Relaxed structures from a DFT study of H on O's site in Ga2O3 (C2/m)

They can include metastable forms and reference structures, such as a clean host or a free molecule. Learned potentials proposed many of the starting structures, and made any amorphous part.

A periodic cell (Ga32HO47, charge +1), relaxed in HSE06:
80
Lattice="7.5168 1.5199 -5.6385 -6.1282 7.5993 -0.0024 4.7396 7.5993 5.6432" pbc="T T T"
O 3.434 6.05 -5.28
Ga 5.36 3.052 -4.567
Ga 5.323 6.068 -4.61
O 7.259 3.046 -4.263
O 1.126 7.593 -4.244
Ga 8.235 4.569 -3.974
Ga 2.106 6.069 -3.968
Ga 2.109 9.119 -3.972
O 4.95 7.606 -3.458
O 4.994 1.52 -3.444
O 4.973 4.565 -3.435
O 2.563 3.04 -2.218
O 2.561 6.086 -2.19
O 8.594 7.642 -2.185
O 2.552 9.128 -2.189
O 2.543 12.18 -2.193
Ga 5.427 4.582 -1.657
Ga -0.689 6.08 -1.666
Ga 5.331 7.592 -1.691
Ga -0.694 9.129 -1.668
Ga 5.331 10.638 -1.69
H 6.133 9.118 -1.456
O 0.295 4.562 -1.375
O 6.391 6.134 -1.372
O 0.28 10.658 -1.374
O 6.391 12.096 -1.368
O 0.279 7.606 -1.348
Ga 2.218 1.524 -1.054
Ga 2.203 4.56 -1.049
Ga 8.313 6.089 -1.032
Ga 2.18 7.604 -1.038
Ga 8.566 9.116 -0.994
Ga 2.176 10.65 -1.04
O 4.09 4.572 -0.356
O -2.036 6.068 -0.371
O 4.074 7.612 -0.35
O -2.033 9.123 -0.367
O 4.068 10.635 -0.354
O 4.085 13.691 -0.359
O 10.336 9.113 -0.343
O -4.091 7.592 0.341
O 8.181 7.644 0.342
O 8.18 10.589 0.346
O 2.051 3.045 0.355
O 2.038 6.092 0.375
O 2.026 9.122 0.377
O 2.035 12.173 0.365
Ga -2.211 7.596 1.001
Ga -2.199 10.65 1.036
Ga 3.931 6.073 1.059
Ga 3.917 9.118 1.063
Ga 3.93 12.162 1.055
Ga 3.973 15.185 1.071
O 5.862 9.118 1.242
O -0.29 4.559 1.377
O 5.846 6.082 1.374
O -0.329 7.597 1.43
O -0.298 10.639 1.383
O 5.846 12.155 1.374
Ga 0.683 6.085 1.651
Ga 6.833 7.605 1.65
Ga 0.674 9.113 1.654
Ga 6.829 10.63 1.657
Ga 0.695 12.157 1.668
O 3.573 4.556 2.218
O 3.599 7.597 2.219
O -2.569 9.107 2.182
O 3.585 10.634 2.207
O 3.576 13.68 2.206
O 1.159 12.125 3.441
O 1.153 15.195 3.421
O 1.075 9.07 3.455
Ga 4.143 7.585 3.971
Ga 4.051 10.64 3.984
Ga -2.083 12.131 3.987
O 5.067 9.133 4.232
O -1.072 13.636 4.267
Ga 0.796 10.622 4.606
Ga 0.826 13.661 4.583
O 2.703 10.61 5.275

A periodic cell (Ga32HO47, charge -1), relaxed in HSE06:
80
Lattice="7.5168 1.5199 -5.6385 -6.1282 7.5993 -0.0024 4.7396 7.5993 5.6432" pbc="T T T"
O 3.394 6.055 -5.3
Ga 5.306 6.08 -4.601
Ga 5.33 3.087 -4.526
O 7.238 3.058 -4.258
O 1.111 7.601 -4.252
Ga 8.219 4.585 -3.97
Ga 2.089 6.072 -3.972
Ga 2.087 9.13 -3.968
O 4.891 7.58 -3.507
O 5.016 1.529 -3.418
O 5.007 4.609 -3.386
O 2.514 3.023 -2.219
O 2.501 6.083 -2.188
O 8.835 7.546 -2.227
O 2.479 9.139 -2.179
O 2.474 12.198 -2.183
Ga 5.311 7.91 -1.698
Ga 5.302 10.333 -1.704
Ga 5.431 13.52 -1.655
Ga 5.46 4.728 -1.618
Ga -0.685 6.079 -1.637
Ga -0.688 9.176 -1.644
O 0.281 4.547 -1.356
O 6.373 6.317 -1.376
O 6.363 11.932 -1.408
O 0.262 7.625 -1.316
O 0.255 10.729 -1.347
Ga 2.188 1.508 -1.067
H 7.036 9.111 -1.052
Ga 8.552 9.12 -1.093
Ga 2.189 4.549 -1.047
Ga 8.303 6.13 -1.016
Ga 2.17 7.602 -1.01
Ga 2.156 10.676 -1.012
O 4.079 4.58 -0.362
O -2.058 6.092 -0.387
O -2.057 9.115 -0.389
O 4.01 7.573 -0.309
O 10.281 9.102 -0.334
O 4.001 10.668 -0.317
O 4.115 13.626 -0.341
O 2.015 3.058 0.339
O -4.137 7.592 0.322
O 1.998 6.068 0.377
O 8.249 7.49 0.45
O 1.986 9.118 0.385
O 1.987 12.181 0.379
O 8.248 10.74 0.45
Ga -2.249 7.595 1.028
Ga -2.221 10.637 1.033
Ga 3.928 12.149 1.033
Ga 3.898 6.077 1.054
Ga 3.891 9.116 1.05
Ga 3.949 15.168 1.091
O 5.859 9.111 1.257
O -0.299 4.576 1.377
O 5.813 6.068 1.373
O -0.316 10.623 1.373
O 5.846 12.154 1.373
O -0.334 7.598 1.501
Ga 6.824 7.58 1.621
Ga 6.832 10.634 1.636
Ga 0.691 6.076 1.698
Ga 0.679 9.124 1.703
Ga 0.66 12.148 1.675
O -2.638 9.135 2.126
O 3.597 4.531 2.206
O 3.602 7.596 2.228
O 3.614 10.634 2.215
O 3.631 13.652 2.237
O 1.309 9.178 3.417
O 1.107 12.118 3.447
O 1.096 15.179 3.413
Ga 4.095 7.534 3.984
Ga 4.027 10.623 3.993
O 5.022 9.096 4.266
O -1.118 13.572 4.267
Ga 0.765 10.591 4.622
Ga 0.789 13.648 4.583
O 2.722 10.665 5.312

A periodic cell (Ga32HO47, net moment 1 μB), relaxed in HSE06:
80
Lattice="7.5168 1.5199 -5.6385 -6.1282 7.5993 -0.0024 4.7396 7.5993 5.6432" pbc="T T T"
O 3.414 6.059 -5.28
Ga 5.337 3.062 -4.554
Ga 5.318 6.077 -4.596
O 7.244 3.052 -4.259
O 1.112 7.6 -4.237
Ga 8.223 4.574 -3.966
Ga 2.093 6.075 -3.964
Ga 2.094 9.126 -3.967
O 4.931 7.604 -3.47
O 4.997 1.528 -3.421
O 4.981 4.586 -3.41
O 2.527 3.03 -2.209
O 2.524 6.086 -2.183
O 8.746 7.59 -2.194
O 2.509 9.134 -2.179
O 2.51 12.184 -2.182
Ga 5.343 7.776 -1.682
Ga 5.331 10.466 -1.685
Ga 5.443 4.669 -1.638
Ga -0.688 6.085 -1.648
Ga -0.688 9.161 -1.649
Ga 5.43 13.572 -1.648
O 0.282 4.554 -1.362
O 6.386 6.24 -1.376
O 0.266 10.704 -1.357
O 6.379 11.999 -1.387
O 0.266 7.62 -1.315
H 6.758 9.11 -1.284
Ga 2.188 1.513 -1.052
Ga 2.192 4.556 -1.041
Ga 8.314 6.106 -1.022
Ga 2.177 7.603 -1.02
Ga 8.46 9.118 -1.022
Ga 2.166 10.661 -1.02
O 4.083 4.575 -0.357
O -2.051 6.079 -0.372
O -2.048 9.119 -0.371
O 4.052 7.601 -0.33
O 10.27 9.111 -0.326
O 4.043 10.644 -0.33
O 4.098 13.656 -0.342
O -4.115 7.59 0.338
O 2.033 3.043 0.355
O 2.023 6.08 0.384
O 8.204 7.585 0.394
O 2.009 9.121 0.388
O 8.201 10.648 0.396
O 2.016 12.179 0.38
Ga -2.219 7.594 1.009
Ga -2.204 10.637 1.04
Ga 3.917 6.069 1.064
Ga 3.903 9.116 1.067
Ga 3.928 12.161 1.055
Ga 3.953 15.189 1.076
O 5.858 9.115 1.248
O -0.291 4.568 1.383
O 5.83 6.07 1.376
O -0.301 10.626 1.381
O 5.844 12.159 1.38
O -0.327 7.595 1.49
Ga 6.819 7.59 1.648
Ga 0.698 6.078 1.69
Ga 0.686 9.116 1.693
Ga 6.822 10.634 1.657
Ga 0.679 12.148 1.677
O 3.584 4.535 2.214
O 3.6 7.591 2.223
O -2.592 9.107 2.164
O 3.594 10.639 2.217
O 3.594 13.675 2.225
O 1.223 9.127 3.446
O 1.121 15.186 3.426
O 1.129 12.125 3.452
Ga 4.076 7.553 3.991
Ga 4.034 10.628 3.996
O 5.027 9.103 4.248
O -1.113 13.603 4.273
Ga 0.786 10.609 4.616
Ga 0.792 13.658 4.591
O 2.706 10.641 5.301

A periodic cell (Ga32HO47, charge +1), relaxed in DD-RSH-CAM:
80
Lattice="7.5168 1.5199 -5.6385 -6.1282 7.5993 -0.0024 4.7396 7.5993 5.6432" pbc="T T T"
O 3.44 6.046 -5.273
Ga 5.371 3.055 -4.569
Ga 5.327 6.067 -4.618
O 7.267 3.047 -4.268
O 1.137 7.591 -4.259
Ga 8.23 4.573 -3.975
Ga 2.103 6.066 -3.97
Ga 2.105 9.119 -3.973
O 4.983 7.601 -3.465
O 5.041 1.519 -3.449
O 5.017 4.566 -3.436
O 2.523 3.04 -2.217
O 2.521 6.086 -2.186
O 8.56 7.646 -2.176
O 2.509 9.127 -2.184
O 2.502 12.18 -2.187
Ga 5.434 4.572 -1.653
Ga -0.684 6.076 -1.661
Ga 5.322 7.574 -1.696
Ga -0.689 9.125 -1.666
Ga 5.323 10.659 -1.695
H 6.105 9.118 -1.453
O 0.291 4.56 -1.363
O 6.383 6.126 -1.363
O 0.276 10.651 -1.36
O 6.383 12.107 -1.361
O 0.275 7.602 -1.346
Ga 2.215 1.526 -1.049
Ga 2.199 4.559 -1.043
Ga 8.308 6.092 -1.025
Ga 2.172 7.603 -1.026
Ga 8.569 9.116 -0.986
Ga 2.169 10.649 -1.029
O 4.086 4.573 -0.365
O -2.043 6.069 -0.381
O 4.064 7.61 -0.363
O -2.04 9.119 -0.379
O 10.332 9.113 -0.354
O 4.059 10.64 -0.367
O 4.084 13.692 -0.369
O 2.054 3.05 0.365
O 2.039 6.09 0.39
O -4.084 7.593 0.35
O 8.194 7.644 0.355
O 2.028 9.12 0.392
O 8.194 10.588 0.358
O 2.037 12.176 0.375
Ga -2.209 7.597 0.998
Ga -2.196 10.651 1.026
Ga 3.933 12.161 1.05
Ga 3.931 6.074 1.054
Ga 3.919 9.119 1.051
Ga 3.984 15.181 1.068
O 5.863 9.119 1.247
O -0.286 4.562 1.37
O 5.85 6.082 1.362
O -0.323 7.597 1.396
O -0.295 10.637 1.373
O 5.853 12.154 1.361
Ga 6.828 7.604 1.644
Ga 0.676 6.088 1.657
Ga 0.666 9.111 1.659
Ga 6.827 10.63 1.651
Ga 0.687 12.156 1.666
O 3.617 4.556 2.212
O 3.645 7.601 2.213
O -2.536 9.113 2.175
O 3.63 10.634 2.203
O 3.624 13.677 2.204
O 1.117 12.123 3.445
O 1.113 15.197 3.423
O 1.04 9.065 3.463
Ga 4.152 7.59 3.97
Ga 4.058 10.64 3.985
Ga -2.075 12.143 3.988
O 5.062 9.135 4.256
O -1.073 13.644 4.277
Ga 0.792 10.619 4.612
Ga 0.824 13.662 4.588
O 2.701 10.609 5.266

A periodic cell (Ga32HO47, charge -1), relaxed in DD-RSH-CAM:
80
Lattice="7.5168 1.5199 -5.6385 -6.1282 7.5993 -0.0024 4.7396 7.5993 5.6432" pbc="T T T"
O 3.403 6.062 -5.285
Ga 5.314 6.077 -4.612
Ga 5.334 3.092 -4.528
O 7.241 3.056 -4.263
O 1.113 7.6 -4.262
Ga 8.211 4.582 -3.969
Ga 2.081 6.072 -3.972
Ga 2.077 9.128 -3.969
O 4.94 7.579 -3.516
O 5.044 1.528 -3.428
O 5.049 4.611 -3.392
O 2.482 3.027 -2.212
O 2.474 6.084 -2.187
O 8.768 7.552 -2.226
O 2.452 9.138 -2.179
O 2.439 12.196 -2.178
Ga 5.318 7.896 -1.702
Ga 5.31 10.346 -1.709
Ga 5.435 13.532 -1.658
Ga 5.462 4.715 -1.619
Ga -0.681 6.078 -1.642
Ga -0.689 9.171 -1.65
O 0.279 4.549 -1.35
O 6.362 6.303 -1.367
O 6.354 11.946 -1.401
O 0.258 7.624 -1.324
O 0.249 10.72 -1.343
Ga 2.185 1.508 -1.063
Ga 8.556 9.12 -1.119
Ga 2.184 4.551 -1.041
Ga 8.29 6.126 -1.005
Ga 2.165 7.603 -1.007
Ga 2.149 10.674 -1.007
H 7.043 9.113 -0.92
O 4.072 4.581 -0.372
O -2.065 6.092 -0.406
O -2.066 9.113 -0.407
O 10.27 9.099 -0.358
O 4.106 13.621 -0.357
O 4.006 7.575 -0.317
O 3.999 10.666 -0.326
O -4.127 7.594 0.34
O 2.023 3.061 0.356
O 2.007 6.07 0.383
O 1.992 9.116 0.394
O 1.992 12.17 0.39
O 8.259 7.455 0.474
O 8.26 10.773 0.474
Ga 3.908 6.083 1.046
Ga -2.243 7.596 1.021
Ga 3.899 9.116 1.045
Ga -2.217 10.645 1.027
Ga 3.938 12.143 1.022
Ga 3.952 15.162 1.087
O 5.867 9.111 1.275
O -0.291 4.572 1.363
O 5.817 6.068 1.372
O -0.313 10.629 1.362
O 5.853 12.153 1.367
O -0.322 7.598 1.464
Ga 6.823 7.577 1.623
Ga 6.833 10.636 1.638
Ga 0.683 6.074 1.682
Ga 0.667 9.128 1.688
Ga 0.657 12.149 1.676
O -2.592 9.139 2.118
O 3.625 4.54 2.202
O 3.629 7.6 2.226
O 3.642 10.628 2.214
O 3.671 13.644 2.229
O 1.247 9.17 3.416
O 1.06 15.178 3.421
O 1.069 12.116 3.452
Ga 4.106 7.539 3.982
Ga 4.038 10.626 3.993
O 5.019 9.099 4.279
O -1.121 13.579 4.276
Ga 0.755 10.595 4.632
Ga 0.785 13.646 4.59
O 2.718 10.67 5.296

A periodic cell (Ga32HO47, net moment 1 μB), relaxed in DD-RSH-CAM:
80
Lattice="7.5168 1.5199 -5.6385 -6.1282 7.5993 -0.0024 4.7396 7.5993 5.6432" pbc="T T T"
O 3.419 6.056 -5.272
Ga 5.344 3.062 -4.559
Ga 5.322 6.075 -4.607
O 7.248 3.052 -4.265
O 1.119 7.599 -4.254
Ga 8.216 4.576 -3.967
Ga 2.087 6.074 -3.966
Ga 2.086 9.126 -3.967
O 4.973 7.598 -3.477
O 5.038 1.527 -3.427
O 5.023 4.587 -3.416
O 2.49 3.031 -2.206
O 2.488 6.086 -2.18
O 8.706 7.589 -2.19
O 2.469 9.134 -2.175
O 2.472 12.183 -2.178
Ga 5.335 7.752 -1.684
Ga 5.324 10.489 -1.686
Ga 5.447 4.649 -1.637
Ga -0.685 6.082 -1.647
Ga -0.686 9.152 -1.649
Ga 5.436 13.591 -1.647
O 0.279 4.555 -1.351
O 6.373 6.223 -1.366
O 6.367 12.015 -1.378
O 0.263 7.614 -1.317
O 0.261 10.692 -1.344
H 6.757 9.108 -1.25
Ga 2.185 1.514 -1.045
Ga 2.187 4.556 -1.035
Ga 8.306 6.106 -1.016
Ga 2.169 7.604 -1.011
Ga 8.467 9.116 -1.017
Ga 2.159 10.66 -1.011
O 4.078 4.578 -0.366
O -2.056 6.082 -0.383
O -2.053 9.116 -0.382
O 4.093 13.652 -0.353
O 4.041 7.598 -0.337
O 10.266 9.108 -0.341
O 4.033 10.65 -0.338
O 2.036 3.047 0.367
O 2.028 6.079 0.393
O -4.108 7.593 0.351
O 8.214 7.578 0.406
O 2.014 9.119 0.4
O 8.213 10.653 0.407
O 2.018 12.178 0.389
Ga -2.215 7.595 1.007
Ga -2.201 10.639 1.03
Ga 3.932 12.159 1.048
Ga 3.92 6.072 1.058
Ga 3.907 9.117 1.058
Ga 3.959 15.186 1.071
O 5.861 9.115 1.261
O -0.286 4.569 1.374
O 5.835 6.072 1.367
O -0.298 10.627 1.373
O 5.85 12.157 1.37
O -0.314 7.595 1.452
Ga 6.818 7.59 1.645
Ga 0.692 6.079 1.687
Ga 0.679 9.116 1.691
Ga 6.821 10.634 1.653
Ga 0.672 12.149 1.675
O 3.624 4.537 2.21
O 3.64 7.595 2.22
O -2.549 9.114 2.157
O 3.635 10.636 2.214
O 3.637 13.673 2.22
O 1.082 15.188 3.43
O 1.181 9.125 3.45
O 1.086 12.126 3.456
Ga 4.086 7.562 3.991
Ga 4.042 10.631 3.997
O 5.024 9.108 4.271
O -1.113 13.615 4.284
Ga 0.78 10.608 4.622
Ga 0.79 13.659 4.599
O 2.702 10.641 5.29
